Relaxed structures from a DFT study of C on Cd's site in CdS (F-43m)

They can include metastable forms and reference structures, such as a clean host or a free molecule. Learned potentials proposed many of the starting structures, and made any amorphous part.

A periodic cell (CCd63S64), relaxed in r2SCAN:
128
Lattice="-11.755 0 11.755 0 11.755 11.755 -11.755 11.755 0" pbc="T T T"
Cd -3.256 3.257 0.342
Cd -14.547 11.683 2.882
S -4.416 4.414 4.357
S -7.372 7.36 4.361
S -10.29 10.282 4.418
S -13.238 13.247 4.419
Cd -3.092 8.724 5.69
Cd -5.917 5.873 5.809
Cd -17.579 11.759 5.847
Cd -2.937 2.976 5.852
Cd -11.757 5.831 5.928
Cd -14.681 8.811 5.875
Cd -8.834 8.812 5.868
Cd -11.761 11.764 5.867
Cd -5.899 11.763 5.895
S -7.347 4.408 7.312
S -4.454 7.32 7.295
S -16.155 13.254 7.332
S -13.237 16.194 7.341
S -10.277 7.324 7.366
S -13.226 10.292 7.357
S -7.35 10.263 7.355
S -10.302 13.238 7.355
Cd -8.559 0.267 8.658
Cd -2.949 11.56 8.677
Cd -11.512 2.854 8.813
Cd -5.801 3.031 8.795
Cd -14.628 5.87 8.81
Cd -8.801 5.856 8.826
Cd -2.958 5.909 8.79
Cd -17.604 8.835 8.82
Cd -11.745 8.826 8.807
Cd -5.878 8.789 8.817
Cd -8.838 11.744 8.795
Cd -14.69 11.783 8.805
Cd -11.776 14.714 8.81
Cd -5.927 14.681 8.805
Cd -0.292 9.011 8.925
S -10.23 4.372 10.331
S -7.341 7.325 10.294
S -13.216 7.36 10.297
S -4.38 10.23 10.282
S -16.16 10.317 10.289
S -10.285 10.282 10.297
S -13.239 13.25 10.291
S -7.368 13.212 10.283
S -19.005 13.368 10.315
S -16.143 16.219 10.308
S -10.3 16.183 10.279
S -13.306 19.094 10.318
Cd -11.728 5.886 11.722
Cd -5.87 11.724 11.688
Cd -11.769 11.766 11.739
Cd -8.83 14.711 11.74
Cd -11.779 17.651 11.737
Cd -14.712 8.829 11.754
Cd -8.807 8.807 11.754
Cd -17.623 11.793 11.761
Cd -14.702 14.723 11.77
Cd -17.636 17.641 11.802
Cd -20.609 14.613 11.913
Cd -14.645 20.619 11.9
S -13.102 22.123 13.12
S -13.175 4.424 13.242
S -10.268 7.329 13.22
S -16.193 7.353 13.202
S -13.237 10.294 13.216
S -7.319 10.273 13.205
S -19.161 10.366 13.198
S -22.167 13.214 13.227
S -10.291 13.23 13.209
S -4.409 13.157 13.23
S -16.166 13.258 13.244
S -13.231 16.19 13.235
S -7.343 16.177 13.198
S -10.321 19.169 13.168
S -19.096 16.174 13.274
S -16.179 19.103 13.277
Cd -17.713 8.85 14.612
Cd -11.752 8.814 14.646
Cd -8.809 11.743 14.637
Cd -8.848 17.689 14.614
Cd -14.689 5.907 14.673
Cd -14.702 11.771 14.69
Cd -20.675 11.861 14.679
Cd -17.638 14.705 14.748
Cd -11.758 14.71 14.672
Cd -5.89 14.677 14.671
Cd -20.563 17.638 14.739
Cd -14.696 17.648 14.734
Cd -17.64 20.58 14.741
Cd -11.837 20.649 14.666
Cd -23.428 14.687 14.756
S -13.215 7.325 16.11
S -16.253 10.316 16.086
S -10.266 10.267 16.107
S -13.224 13.242 16.145
S -7.328 13.194 16.122
S -10.288 16.205 16.114
S -16.118 22.052 16.148
S -19.125 13.244 16.205
S -16.146 16.162 16.226
S -19.127 19.134 16.227
S -13.191 19.078 16.202
S -22.072 16.259 16.25
Cd -8.763 14.754 17.507
Cd -11.766 11.712 17.553
Cd -20.596 14.736 17.646
Cd -11.756 5.998 17.735
Cd -8.877 8.838 17.685
Cd -14.673 14.674 17.669
Cd -17.638 17.647 17.66
S -13.339 10.193 18.814
S -10.206 13.202 18.933
S -19.137 16.212 19.144
S -16.136 19.091 19.131
S -19.069 22.052 19.091
S -16.15 13.207 19.15
S -13.152 16.042 19.212
S -22.157 19.294 19.26
Cd -20.644 17.71 20.562
S -12.53 12.347 21.68
C -11.564 10.945 21.757
S -16.193 16.19 22.015
S -19.166 19.193 22.025
S -21.77 22.84 22.431
Cd -17.7 17.701 23.463
Cd -20.652 20.676 23.471

A periodic cell (CCd63S64, charge -1, atomic moments summing to 0.5 μB), relaxed in r2SCAN:
128
Lattice="-11.755 0 11.755 0 11.755 11.755 -11.755 11.755 0" pbc="T T T"
Cd -3.215 3.184 0.3
Cd -5.969 8.841 2.875
Cd -14.531 11.679 2.892
S -4.432 4.394 4.363
S -7.38 7.346 4.379
S -10.287 10.268 4.426
S -13.232 13.248 4.434
Cd -3.083 8.715 5.71
Cd -5.922 5.858 5.828
Cd -17.582 11.762 5.845
Cd -2.939 2.973 5.863
Cd -14.69 8.803 5.891
Cd -8.838 8.803 5.887
Cd -11.755 11.755 5.867
Cd -5.87 11.751 5.915
Cd -8.815 14.72 5.907
S -7.355 4.39 7.319
S -4.452 7.302 7.308
S -16.152 13.245 7.338
S -13.228 16.183 7.35
S -10.283 7.308 7.377
S -13.223 10.284 7.363
S -7.345 10.255 7.364
S -10.291 13.223 7.362
Cd -5.815 3.011 8.806
Cd -14.631 5.842 8.814
Cd -8.834 5.805 8.843
Cd -2.937 5.909 8.808
Cd -17.624 8.818 8.841
Cd -11.753 8.807 8.817
Cd -5.875 8.774 8.827
Cd -8.829 11.733 8.81
Cd -14.701 11.765 8.812
Cd -20.384 11.864 8.778
Cd -11.773 14.697 8.814
Cd -5.921 14.684 8.816
Cd -8.902 17.721 8.825
Cd -0.269 9.101 8.906
S -10.282 4.299 10.286
S -13.216 7.334 10.306
S -7.352 7.295 10.288
S -4.384 10.223 10.276
S -16.166 10.304 10.303
S -10.284 10.264 10.303
S -13.231 13.224 10.296
S -7.363 13.204 10.295
S -19 13.358 10.322
S -16.132 16.204 10.306
S -10.308 16.173 10.286
S -13.275 19.11 10.294
S -21.8 11.104 10.745
Cd -11.714 5.829 11.705
Cd -5.869 11.695 11.697
Cd -8.846 14.691 11.742
Cd -11.786 17.666 11.738
Cd -14.707 8.815 11.754
Cd -8.807 8.778 11.758
Cd -11.767 11.74 11.755
Cd -17.639 11.795 11.775
Cd -14.695 14.708 11.77
Cd -17.629 17.625 11.799
Cd -20.623 14.602 11.89
Cd -14.627 20.621 11.877
S -13.184 4.403 13.242
S -16.208 7.348 13.201
S -10.276 7.297 13.216
S -13.232 10.269 13.231
S -7.328 10.252 13.215
S -19.154 10.356 13.219
S -4.414 13.138 13.24
S -10.295 13.212 13.223
S -13.226 16.181 13.234
S -7.366 16.164 13.203
S -10.321 19.15 13.194
S -13.099 22.083 13.166
S -16.152 13.245 13.254
S -22.153 13.254 13.288
S -19.092 16.159 13.27
S -16.162 19.093 13.268
Cd -8.863 17.668 14.644
Cd -14.721 5.876 14.651
Cd -11.757 8.774 14.667
Cd -8.817 11.72 14.663
Cd -14.694 11.756 14.705
Cd -20.665 11.853 14.683
Cd -17.637 14.69 14.745
Cd -11.763 14.703 14.685
Cd -5.906 14.664 14.662
Cd -20.545 17.631 14.736
Cd -14.696 17.631 14.739
Cd -17.616 20.568 14.737
Cd -11.846 20.604 14.706
Cd -23.415 14.722 14.798
S -13.23 7.293 16.119
S -10.276 10.241 16.121
S -16.25 10.3 16.092
S -7.341 13.191 16.128
S -10.29 16.176 16.145
S -19.105 13.23 16.224
S -13.225 13.237 16.155
S -16.149 16.146 16.232
S -13.205 19.044 16.239
S -19.11 19.126 16.227
S -16.112 22.046 16.156
S -22.039 16.271 16.285
Cd -11.757 11.713 17.583
Cd -8.804 14.696 17.572
Cd -14.668 14.671 17.688
Cd -11.769 17.544 17.722
Cd -17.633 17.636 17.668
Cd -20.616 20.581 17.696
Cd -23.5 17.757 17.754
S -13.393 10.242 18.808
S -10.202 13.143 18.993
S -19.047 22.041 19.082
S -16.15 13.207 19.171
S -13.148 16.009 19.243
S -19.138 16.218 19.167
S -16.141 19.079 19.152
S -22.161 19.306 19.269
Cd -14.639 11.643 20.511
Cd -11.669 14.39 20.668
C -11.624 10.951 21.78
S -12.655 12.371 21.948
S -16.2 16.184 22.041
S -19.209 19.214 22.065
Cd -17.739 17.708 23.472
Cd -20.747 20.749 23.487

A periodic cell (CCd63S64, charge +1, atomic moments summing to 0.5 μB), relaxed in r2SCAN:
128
Lattice="-11.755 0 11.755 0 11.755 11.755 -11.755 11.755 0" pbc="T T T"
Cd -2.924 2.926 0.072
C -0.425 0.417 0.426
Cd -11.636 8.889 2.849
Cd -8.887 11.639 2.844
Cd -2.941 0.094 2.94
Cd -0.075 2.928 2.926
Cd -8.831 5.906 2.936
Cd -5.9 8.832 2.936
Cd -5.923 2.985 2.979
Cd -2.98 5.921 2.979
S -4.441 4.44 4.441
S -7.372 7.373 4.42
S -10.323 10.327 4.436
S -13.252 13.259 4.455
Cd -5.844 -0.001 5.844
Cd -14.656 8.816 5.839
Cd -8.834 2.949 5.901
Cd -2.981 2.985 5.923
Cd -5.912 5.913 5.912
Cd -8.827 8.835 5.899
Cd -2.937 8.832 5.899
Cd -11.792 11.796 5.928
S -10.311 7.352 7.345
S -7.342 10.315 7.342
S -10.275 13.241 7.345
S -7.377 4.424 7.377
S -4.42 7.373 7.372
S -13.241 10.285 7.35
S -16.187 13.232 7.359
S -13.224 16.187 7.356
Cd -5.902 2.949 8.834
Cd -8.832 5.913 8.831
Cd -2.937 5.905 8.83
Cd -11.765 8.832 8.824
Cd -5.9 8.835 8.827
Cd -14.712 11.765 8.822
Cd -8.822 11.768 8.821
Cd -11.753 14.711 8.816
Cd -11.623 2.879 8.857
Cd -2.847 11.637 8.883
S -10.327 4.444 10.325
S -13.239 7.35 10.277
S -7.345 7.352 10.311
S -16.175 10.267 10.264
S -10.283 10.289 10.282
S -4.437 10.328 10.323
S -19.123 13.165 10.255
S -13.219 13.225 10.273
S -7.345 13.241 10.274
S -16.166 16.173 10.29
S -10.264 16.175 10.263
S -13.164 19.128 10.255
Cd -8.859 2.879 11.621
Cd -2.854 8.884 11.633
Cd -17.623 11.746 11.746
Cd -14.686 14.696 11.742
Cd -11.74 17.629 11.74
Cd -11.799 5.934 11.798
Cd -14.711 8.823 11.754
Cd -8.825 8.832 11.764
Cd -11.757 11.762 11.756
Cd -5.929 11.797 11.791
Cd -8.816 14.712 11.752
Cd -17.618 17.638 11.777
S -22.544 12.962 12.96
S -12.975 22.548 12.974
S -16.184 7.352 13.222
S -10.278 7.35 13.238
S -19.126 10.254 13.163
S -13.219 10.273 13.218
S -7.351 10.285 13.239
S -16.151 13.21 13.205
S -10.273 13.225 13.218
S -19.152 16.073 13.162
S -13.207 16.161 13.207
S -7.355 16.187 13.223
S -10.255 19.129 13.164
S -16.064 19.17 13.165
S -13.254 4.448 13.253
S -4.454 13.259 13.251
Cd -11.756 8.823 14.71
Cd -5.841 8.817 14.655
Cd -14.686 11.747 14.685
Cd -8.822 11.765 14.711
Cd -17.632 14.67 14.664
Cd -11.742 14.696 14.685
Cd -20.558 17.599 14.653
Cd -14.666 17.644 14.665
S -19.156 13.157 16.055
S -22.029 16.093 16.093
S -16.121 16.126 16.119
S -19.046 19.051 16.093
S -13.165 19.171 16.062
S -16.104 22.045 16.104
S -13.223 7.352 16.184
S -16.162 10.285 16.161
S -10.265 10.268 16.174
S -13.205 13.211 16.15
S -7.359 13.232 16.187
S -10.289 16.173 16.166
Cd -11.746 11.747 17.622
Cd -17.618 11.778 17.616
Cd -20.551 14.649 17.586
Cd -14.666 14.67 17.63
Cd -23.493 17.587 17.586
Cd -17.593 17.598 17.591
Cd -11.778 17.639 17.616
Cd -20.516 20.522 17.581
S -19.042 16.089 19.042
S -21.982 19.03 19.031
S -16.094 19.05 19.045
S -19.039 21.99 19.039
S -13.162 10.253 19.125
S -10.254 13.166 19.123
S -16.056 13.157 19.154
S -13.163 16.073 19.151
Cd -20.512 17.577 20.512
Cd -17.581 20.521 20.515
Cd -17.586 14.649 20.55
Cd -14.654 17.599 20.556
Cd -23.333 20.563 20.559
Cd -20.57 23.343 20.569
S -16.091 16.092 22.029
S -19.03 19.029 21.981
S -22.071 22.067 22.072
S -12.958 12.96 22.544
Cd -20.558 20.562 23.332
Cd -17.585 17.586 23.492

A periodic cell (CCd63S64, charge +2), relaxed in r2SCAN:
128
Lattice="-11.755 0 11.755 0 11.755 11.755 -11.755 11.755 0" pbc="T T T"
Cd -2.977 2.939 0.155
C -0.476 0.39 0.589
Cd -5.899 8.806 2.914
Cd -8.882 11.582 2.893
Cd -2.989 0.099 3.045
Cd -5.919 2.963 2.984
Cd -0.116 2.974 2.999
Cd -2.987 5.915 2.966
Cd -11.58 8.792 2.964
S -4.409 4.404 4.427
S -7.343 7.336 4.411
S -10.296 10.285 4.499
S -13.225 13.229 4.484
Cd -8.787 2.918 5.877
Cd -5.879 5.878 5.901
Cd -14.656 8.791 5.895
Cd -8.78 8.782 5.921
Cd -17.597 11.729 5.885
Cd -14.71 14.737 5.944
Cd -11.767 11.76 5.971
S -10.307 7.324 7.337
S -4.393 7.364 7.342
S -7.323 10.31 7.331
S -10.264 13.244 7.349
S -7.345 4.392 7.371
S -13.227 10.26 7.377
S -16.144 13.203 7.359
S -13.199 16.193 7.35
Cd -11.489 3.077 8.634
Cd -3.119 11.5 8.576
Cd -14.673 5.847 8.835
Cd -8.787 5.924 8.795
Cd -2.913 5.916 8.822
Cd -11.737 8.807 8.834
Cd -5.9 8.799 8.796
Cd -8.813 11.756 8.807
Cd -17.599 14.679 8.816
Cd -11.74 14.715 8.819
Cd -14.685 11.741 8.851
S -10.301 4.463 10.314
S -13.231 7.339 10.282
S -7.33 7.347 10.302
S -16.169 10.259 10.278
S -10.272 10.287 10.275
S -4.452 10.317 10.298
S -19.085 13.16 10.255
S -13.2 13.225 10.271
S -7.352 13.241 10.265
S -16.142 16.178 10.275
S -10.264 16.184 10.265
S -13.167 19.146 10.266
Cd -8.603 3.102 11.511
Cd -2.842 8.927 11.63
Cd -8.81 8.838 11.746
Cd -11.743 11.762 11.748
Cd -14.663 14.703 11.727
Cd -8.824 14.711 11.741
Cd -11.74 17.636 11.738
Cd -5.841 17.571 11.731
Cd -11.784 5.946 11.799
Cd -14.698 8.817 11.756
Cd -17.602 11.731 11.772
Cd -5.945 11.79 11.762
Cd -17.539 17.694 11.76
S -22.577 12.875 13.051
S -12.947 22.466 13.075
S -13.231 4.434 13.242
S -16.177 7.331 13.201
S -10.266 7.363 13.223
S -19.13 10.246 13.164
S -13.207 10.274 13.202
S -7.342 10.282 13.23
S -16.135 13.221 13.193
S -10.261 13.219 13.21
S -19.067 16.177 13.196
S -13.197 16.163 13.203
S -7.339 16.154 13.22
S -10.244 19.109 13.181
S -16.033 19.218 13.17
S -4.449 13.198 13.267
Cd -14.671 17.637 14.641
Cd -8.801 5.896 14.668
Cd -11.739 8.839 14.69
Cd -5.849 8.82 14.66
Cd -14.682 11.738 14.66
Cd -8.816 11.757 14.695
Cd -17.608 14.669 14.655
Cd -11.719 14.701 14.665
Cd -8.813 17.626 14.69
S -19.181 13.18 16.016
S -13.196 7.331 16.137
S -16.16 10.273 16.129
S -13.201 13.213 16.116
S -22.009 16.106 16.087
S -16.137 16.156 16.109
S -19.054 19.086 16.12
S -13.196 19.147 16.086
S -10.258 10.273 16.164
S -7.329 13.192 16.182
S -10.27 16.148 16.173
S -16.11 22.007 16.15
Cd -17.667 11.765 17.531
Cd -14.675 8.795 17.584
Cd -11.752 11.756 17.583
Cd -20.549 14.65 17.592
Cd -14.665 14.676 17.56
Cd -23.477 17.599 17.584
Cd -17.603 17.616 17.597
Cd -11.777 17.634 17.584
Cd -20.522 20.555 17.607
S -16.155 13.218 19.045
S -19.068 16.118 19.04
S -22.001 19.062 19.035
S -13.163 10.24 19.072
S -10.239 13.145 19.099
S -13.213 16.114 19.101
S -16.116 19.044 19.082
S -19.054 22.001 19.085
Cd -17.63 14.676 20.548
Cd -20.541 17.602 20.506
Cd -17.596 20.521 20.546
Cd -23.355 20.582 20.572
Cd -20.59 23.353 20.614
S -16.085 16.052 22.038
S -19.045 19.02 21.996
S -22.089 22.065 22.099
S -12.936 12.847 22.716
Cd -20.57 20.552 23.342

A periodic cell (CCd26S27, charge +2), relaxed in r2SCAN:
54
Lattice="-8.8163 0 8.8163 0 8.8163 8.8163 -8.8163 8.8163 0" pbc="T T T"
Cd -2.888 2.898 0.149
Cd -5.761 5.794 0.155
Cd -8.615 5.826 3.008
Cd -3.215 0.28 3.28
S -4.446 4.391 4.341
S -7.31 7.426 4.369
S -10.237 10.337 4.416
Cd -8.652 3.002 5.826
Cd -0.098 5.837 5.795
Cd -5.903 5.874 5.825
Cd -2.968 8.736 5.787
Cd -2.994 2.954 5.854
Cd -11.728 5.924 5.934
Cd -8.821 8.818 5.876
Cd -6.043 0.183 5.993
S -4.436 7.366 7.288
S -7.334 10.294 7.311
S -10.302 13.21 7.308
S -7.299 4.409 7.377
S -10.269 7.378 7.374
S -13.276 10.355 7.381
C -0.412 8.401 8.244
Cd -2.95 5.908 8.67
Cd -8.877 11.689 8.74
Cd -8.812 5.881 8.797
Cd -11.794 8.848 8.775
Cd -5.95 8.777 8.764
Cd -14.659 11.84 8.991
S -9.964 16.521 9.617
S -4.432 10.212 10.243
S -16.162 10.295 10.225
S -7.403 13.19 10.199
S -10.222 4.377 10.301
S -7.347 7.328 10.283
S -13.243 7.402 10.297
S -10.336 10.306 10.261
S -13.105 13.397 10.333
Cd -11.773 5.857 11.691
Cd -8.873 8.809 11.655
Cd -14.688 9.003 11.726
Cd -17.472 11.755 11.734
Cd -5.9 11.752 11.675
Cd -5.858 5.962 11.793
Cd -11.704 11.832 11.755
S -7.392 10.279 13.125
S -10.297 7.33 13.156
S -13.131 10.362 13.267
S -16.101 13.285 13.292
S -10.231 13.285 13.255
S -13.329 16.222 13.419
Cd -14.65 11.787 14.729
S -13.135 13.186 16.236
S -9.932 9.827 16.328
S -16.63 16.457 16.352

A periodic cell (CCd63S64, charge +1, atomic moments summing to 0.5 μB), relaxed in r2SCAN:
128
Lattice="-11.755 0 11.755 0 11.755 11.755 -11.755 11.755 0" pbc="T T T"
Cd -2.827 2.815 0.128
Cd -8.875 8.846 0.138
Cd -8.977 11.658 2.819
Cd -5.856 2.947 2.929
Cd -8.828 5.9 2.926
Cd -0.186 2.989 3.027
S -4.394 4.426 4.4
S -7.355 7.373 4.391
S -10.367 10.261 4.381
S -13.273 13.173 4.424
Cd -8.78 2.984 5.833
Cd -8.844 8.841 5.85
Cd -2.946 2.954 5.891
Cd -5.862 5.92 5.856
Cd -11.768 11.745 5.906
Cd -17.675 11.752 5.928
Cd -5.945 11.783 5.867
Cd -8.849 14.672 5.903
Cd -11.751 17.686 5.951
S -7.329 4.443 7.323
S -10.304 7.358 7.325
S -7.379 10.293 7.35
S -4.413 7.383 7.355
S -13.25 10.27 7.353
S -16.169 13.232 7.351
S -10.323 13.221 7.378
S -13.244 16.19 7.37
Cd -8.82 0.095 8.826
Cd -11.684 2.931 8.82
Cd -5.848 2.994 8.792
Cd -8.793 5.931 8.776
Cd -2.951 5.923 8.841
Cd -11.76 8.822 8.814
Cd -5.895 8.845 8.83
Cd -14.695 11.763 8.815
Cd -8.842 11.757 8.839
Cd -11.789 14.707 8.841
Cd -17.664 8.811 8.864
Cd -2.938 11.618 8.864
Cd -5.88 14.671 8.869
Cd -8.855 17.645 8.859
Cd -0.128 8.935 8.956
S -10.274 4.459 10.255
S -13.238 7.351 10.281
S -7.357 7.364 10.298
S -16.163 10.285 10.285
S -10.309 10.285 10.304
S -13.254 13.233 10.306
S -7.375 13.215 10.32
S -19.067 13.267 10.27
S -16.176 16.198 10.305
S -10.32 16.166 10.318
S -4.416 10.26 10.357
S -13.276 19.144 10.36
C -11.333 0.421 11.326
Cd -8.854 2.935 11.684
Cd -11.717 5.941 11.727
Cd -17.593 11.797 11.722
Cd -5.867 17.605 11.737
Cd -5.95 5.85 11.781
Cd -14.688 8.83 11.756
Cd -8.822 8.84 11.77
Cd -11.771 11.772 11.765
Cd -5.903 11.76 11.787
Cd -14.715 14.718 11.769
Cd -8.841 14.701 11.78
Cd -11.793 17.638 11.773
Cd -14.731 20.576 11.942
S -22.339 12.979 12.718
S -13.198 4.455 13.2
S -16.178 7.356 13.208
S -10.29 7.369 13.248
S -19.089 10.333 13.195
S -13.24 10.296 13.237
S -16.185 13.247 13.243
S -10.304 13.227 13.248
S -19.202 16.111 13.24
S -7.348 16.169 13.229
S -13.208 22.074 13.197
S -7.349 10.275 13.26
S -4.384 13.17 13.266
S -13.26 16.178 13.252
S -16.255 19.042 13.29
S -10.36 19.125 13.263
Cd -14.702 5.919 14.695
Cd -8.859 5.88 14.721
Cd -17.632 8.836 14.689
Cd -11.768 8.842 14.705
Cd -14.709 11.771 14.693
Cd -8.815 11.768 14.702
Cd -17.711 14.659 14.713
Cd -11.773 14.715 14.697
Cd -11.948 20.567 14.707
Cd -14.7 23.349 14.709
Cd -14.769 17.585 14.75
Cd -17.688 20.541 14.766
S -19.26 13.161 16.089
S -13.219 7.359 16.185
S -16.189 10.317 16.174
S -10.28 10.287 16.175
S -13.247 13.241 16.165
S -7.326 13.229 16.16
S -22.095 16.136 16.178
S -16.243 16.096 16.216
S -10.294 16.183 16.157
S -13.294 19.031 16.232
S -19.171 19.071 16.241
S -16.223 21.997 16.246
Cd -14.71 8.838 17.625
Cd -11.732 11.802 17.588
Cd -14.732 14.655 17.669
Cd -17.677 17.604 17.688
Cd -11.78 17.59 17.674
Cd -14.746 20.521 17.697
Cd -20.622 20.577 17.693
S -13.2 10.325 19.077
S -10.259 13.256 19.056
S -16.149 13.162 19.184
S -19.146 16.13 19.166
S -13.242 16.089 19.161
S -16.211 19.048 19.185
S -19.161 22.043 19.181
S -22.11 19.204 19.253
Cd -14.704 17.585 20.623
S -16.081 16.04 22.124
S -19.183 19.148 22.111
S -12.729 12.947 22.284
S -22.289 22.547 22.302

A periodic cell (CCd26S27, charge +2), relaxed in HSE06:
54
Lattice="-8.8163 0 8.8163 0 8.8163 8.8163 -8.8163 8.8163 0" pbc="T T T"
Cd -5.94 5.958 0.152
Cd -3.203 3.179 0.29
Cd -5.86 2.979 2.928
Cd -5.787 8.601 3.025
Cd -0.273 3.189 3.252
S -4.37 4.424 4.39
S -7.389 7.301 4.412
S -10.31 10.237 4.435
Cd -5.731 0.102 5.744
Cd -8.668 2.942 5.844
Cd -2.955 8.613 5.843
Cd -2.917 2.977 5.882
Cd -11.752 5.854 5.932
Cd -5.838 5.907 5.859
Cd -8.788 8.821 5.899
Cd -5.909 11.718 5.943
Cd -0.142 5.956 5.962
S -7.322 4.423 7.332
S -10.266 7.329 7.339
S -13.167 10.269 7.326
S -4.384 7.299 7.406
S -7.363 10.265 7.394
S -10.312 13.24 7.398
C -8.24 0.302 8.242
Cd -5.841 2.942 8.682
Cd -8.758 5.937 8.782
Cd -5.863 8.816 8.81
Cd -11.66 8.855 8.79
Cd -8.806 11.789 8.826
Cd -11.8 14.64 8.988
S -16.362 9.832 9.634
S -10.231 4.434 10.264
S -7.309 7.329 10.287
S -13.141 7.367 10.255
S -4.404 10.241 10.332
S -10.273 10.311 10.295
S -7.375 13.244 10.328
S -10.287 16.083 10.297
S -13.335 13.081 10.358
Cd -11.731 5.892 11.748
Cd -8.769 8.849 11.675
Cd -11.698 17.514 11.717
Cd -11.781 11.689 11.8
Cd -8.965 14.649 11.806
Cd -14.731 14.668 11.78
S -10.234 7.363 13.157
S -7.305 10.272 13.179
S -13.224 16.087 13.248
S -13.25 10.211 13.299
S -10.334 13.091 13.343
S -16.195 13.28 13.366
S -13.326 13.282 16.226
S -16.321 16.518 16.322
S -9.641 9.837 16.368

A periodic cell (CCd26S27, charge +1, net moment 1 μB), relaxed in HSE06:
54
Lattice="-8.8163 0 8.8163 0 8.8163 8.8163 -8.8163 8.8163 0" pbc="T T T"
Cd -2.904 2.904 0.076
C -0.421 0.361 0.431
Cd -0.078 2.911 2.913
Cd -8.696 5.941 2.87
Cd -5.927 8.696 2.879
Cd -2.957 0.099 2.958
Cd -5.914 2.987 2.969
Cd -2.979 5.917 2.979
S -4.449 4.439 4.452
S -7.392 7.39 4.451
S -10.318 10.318 4.457
Cd -8.648 2.965 5.831
Cd -2.97 2.986 5.915
Cd -5.9 5.922 5.899
Cd -2.888 8.691 5.915
Cd -8.865 8.871 5.934
S -10.303 7.333 7.341
S -13.232 10.23 7.314
S -7.338 10.305 7.34
S -10.237 13.243 7.321
S -7.388 4.452 7.389
S -4.449 7.39 7.393
Cd -5.836 2.961 8.649
Cd -2.876 5.934 8.69
Cd -11.759 8.81 8.82
Cd -8.813 11.769 8.814
Cd -8.875 5.933 8.875
Cd -5.934 8.872 8.865
S -16.674 9.993 10.024
S -10.06 16.648 10.064
S -13.242 7.306 10.239
S -13.16 13.199 10.201
S -7.319 13.244 10.24
S -10.32 4.438 10.322
S -7.338 7.332 10.304
S -10.255 10.252 10.259
S -4.453 10.318 10.319
Cd -11.724 11.72 11.721
Cd -14.652 14.654 11.694
Cd -8.817 8.81 11.76
S -16.094 13.103 13.109
S -13.134 16.093 13.136
S -10.234 7.303 13.244
S -13.179 10.182 13.177
S -7.308 10.229 13.235
S -10.202 13.2 13.159
Cd -14.642 11.695 14.643
Cd -17.469 14.65 14.644
Cd -11.696 14.654 14.653
Cd -14.673 17.476 14.674
S -13.104 13.098 16.097
S -16.116 16.094 16.121
S -10.013 9.987 16.679
Cd -14.64 14.647 17.47

A periodic cell (CCd26S27), relaxed in HSE06:
54
Lattice="-8.8163 0 8.8163 0 8.8163 8.8163 -8.8163 8.8163 0" pbc="T T T"
Cd -3.314 3.244 0.284
Cd -3.095 5.846 2.817
Cd -11.634 8.773 2.908
Cd -6.001 8.895 2.982
Cd -8.777 11.806 3.07
S -4.48 4.395 4.376
S -7.388 7.322 4.483
S -10.333 10.313 4.466
Cd -5.631 0.248 5.727
Cd -3 8.645 5.78
Cd -8.606 2.888 5.888
Cd -2.952 3.027 5.878
Cd -11.732 5.89 5.924
Cd -5.907 5.867 5.918
Cd -8.864 8.829 5.896
Cd -5.996 11.784 5.894
Cd -0.296 6.083 6.004
S -7.326 4.366 7.429
S -4.412 7.292 7.388
S -10.317 7.361 7.408
S -7.403 10.287 7.389
S -13.192 10.404 7.416
S -10.381 13.253 7.42
S -15.937 8.19 7.778
Cd -8.841 5.873 8.817
Cd -5.914 8.79 8.775
Cd -8.887 11.783 8.821
Cd -11.792 8.859 8.859
Cd -14.768 11.691 9.018
Cd -11.783 14.719 9.013
S -7.409 13.278 10.25
S -10.306 4.381 10.286
S -7.348 7.314 10.284
S -13.335 7.414 10.27
S -4.436 10.229 10.291
S -10.33 10.325 10.328
S -10.233 16.152 10.298
S -16.282 10.321 10.406
S -13.276 13.215 10.435
Cd -8.864 8.784 11.684
Cd -5.93 11.797 11.665
Cd -8.919 14.714 11.82
Cd -11.793 11.754 11.864
Cd -14.763 14.702 11.861
S -10.424 7.296 12.998
S -7.314 10.247 13.11
S -13.186 16.161 13.248
S -13.268 10.286 13.343
S -10.262 13.119 13.386
S -16.293 13.401 13.43
S -9.631 9.408 15.831
C -8.649 8.021 15.891
S -13.356 13.317 16.175
Cd -14.867 14.844 17.606

A periodic cell (CCd26S27, charge -1, net moment 1 μB), relaxed in HSE06:
54
Lattice="-8.8163 0 8.8163 0 8.8163 8.8163 -8.8163 8.8163 0" pbc="T T T"
Cd -3.305 3.242 0.277
Cd -3.095 5.865 2.819
Cd -11.63 8.774 2.892
Cd -5.972 8.91 2.977
S -4.476 4.388 4.357
S -10.323 10.323 4.446
S -7.38 7.323 4.463
Cd -2.935 8.73 5.846
Cd -14.506 8.936 5.833
Cd -2.948 3.028 5.872
Cd -5.932 5.831 5.902
Cd -11.723 5.872 5.896
Cd -8.858 8.83 5.875
Cd -5.988 11.815 5.888
Cd -0.275 6.172 5.982
S -7.368 4.314 7.37
S -4.428 7.278 7.356
S -10.31 7.36 7.39
S -7.397 10.293 7.372
S -13.165 10.413 7.406
S -10.353 13.264 7.379
S -15.94 8.201 7.796
Cd -8.82 5.848 8.775
Cd -5.906 8.779 8.753
Cd -8.886 11.8 8.807
Cd -11.779 8.875 8.851
Cd -14.765 11.699 8.974
Cd -11.763 14.727 8.963
S -10.305 4.399 10.283
S -7.348 7.303 10.258
S -13.317 7.428 10.265
S -4.44 10.226 10.278
S -10.307 10.332 10.323
S -7.394 13.265 10.253
S -10.232 16.127 10.308
S -16.251 10.369 10.438
S -13.264 13.221 10.402
Cd -8.841 8.785 11.695
Cd -5.954 11.76 11.696
Cd -14.737 14.711 11.838
Cd -8.921 14.68 11.828
Cd -17.578 11.846 11.896
Cd -11.787 11.768 11.853
S -10.462 7.351 12.98
S -7.298 10.201 13.136
S -13.166 16.161 13.233
S -13.257 10.308 13.354
S -10.245 13.086 13.396
S -16.28 13.442 13.426
Cd -8.755 11.476 14.801
C -8.697 8.022 15.902
S -9.729 9.432 16.066
S -13.357 13.34 16.186
Cd -14.917 14.906 17.602
